Relaxed structures: Ni5PtAl2

In Ni5PtAl2, every Pt atom was replaced by Fe, Co, Cu or Pd. Each began in the structure of Ni5PtAl2, and the atoms and the lattice relaxed within its symmetry.

FeNi5Al2 (I4/mmm), spin-polarized, relaxed in PBEsol:
{"group": "I4/mmm", "cell": {"a": 5.071, "c": 6.893}, "sites": [["Al", "4c", 0, 0.5, 0], ["Fe", "2b", 0, 0, 0.5], ["Ni", "2a", 0, 0, 0], ["Ni", "8f", 0.25, 0.25, 0.25]]}

CoNi5Al2 (I4/mmm), spin-polarized, relaxed in PBEsol:
{"group": "I4/mmm", "cell": {"a": 4.982, "c": 7.037}, "sites": [["Al", "4c", 0, 0.5, 0], ["Co", "2b", 0, 0, 0.5], ["Ni", "2a", 0, 0, 0], ["Ni", "8f", 0.25, 0.25, 0.25]]}

CoNi5Al2 (I4/mmm), spin-polarized, relaxed in HSE06 (doubtful):
{"group": "I4/mmm", "cell": {"a": 5.188, "c": 6.768}, "sites": [["Al", "4c", 0, 0.5, 0], ["Co", "2b", 0, 0, 0.5], ["Ni", "2a", 0, 0, 0], ["Ni", "8f", 0.25, 0.25, 0.25]]}

CuNi5Al2 (I4/mmm), relaxed in PBEsol:
{"group": "I4/mmm", "cell": {"a": 5.051, "c": 6.908}, "sites": [["Al", "4c", 0, 0.5, 0], ["Cu", "2b", 0, 0, 0.5], ["Ni", "2a", 0, 0, 0], ["Ni", "8f", 0.25, 0.25, 0.25]]}

CuNi5Al2 (I4/mmm), relaxed in HSE06:
{"group": "I4/mmm", "cell": {"a": 5.094, "c": 6.847}, "sites": [["Al", "4c", 0, 0.5, 0], ["Cu", "2b", 0, 0, 0.5], ["Ni", "2a", 0, 0, 0], ["Ni", "8f", 0.25, 0.25, 0.25]]}

Ni5PdAl2 (I4/mmm), spin-polarized, relaxed in PBEsol:
{"group": "I4/mmm", "cell": {"a": 5.05, "c": 7.23}, "sites": [["Al", "4c", 0, 0.5, 0], ["Ni", "2a", 0, 0, 0], ["Ni", "8f", 0.25, 0.25, 0.25], ["Pd", "2b", 0, 0, 0.5]]}

Ni5PdAl2 (I4/mmm), spin-polarized, relaxed in HSE06 (doubtful):
{"group": "I4/mmm", "cell": {"a": 5.084, "c": 7.308}, "sites": [["Al", "4c", 0, 0.5, 0], ["Ni", "2a", 0, 0, 0], ["Ni", "8f", 0.25, 0.25, 0.25], ["Pd", "2b", 0, 0, 0.5]]}

CoNi5Al2 (I4/mmm), held on the lattice of Ni5PtAl2, spin-polarized, relaxed in r2SCAN:
{"group": "I4/mmm", "cell": {"a": 5.068, "c": 7.298}, "sites": [["Al", "4c", 0, 0.5, 0], ["Co", "2b", 0, 0, 0.5], ["Ni", "2a", 0, 0, 0], ["Ni", "8f", 0.25, 0.25, 0.25]]}

CoNi5Al2 (I4/mmm), held on the lattice of Ni5PtAl2, spin-polarized, relaxed in PBEsol:
{"group": "I4/mmm", "cell": {"a": 5.066, "c": 7.241}, "sites": [["Al", "4c", 0, 0.5, 0], ["Co", "2b", 0, 0, 0.5], ["Ni", "2a", 0, 0, 0], ["Ni", "8f", 0.25, 0.25, 0.25]]}

CoNi5Al2 (I4/mmm), held on the lattice of Ni5PtAl2, spin-polarized, relaxed in HSE06 (doubtful):
{"group": "I4/mmm", "cell": {"a": 5.08, "c": 7.364}, "sites": [["Al", "4c", 0, 0.5, 0], ["Co", "2b", 0, 0, 0.5], ["Ni", "2a", 0, 0, 0], ["Ni", "8f", 0.25, 0.25, 0.25]]}
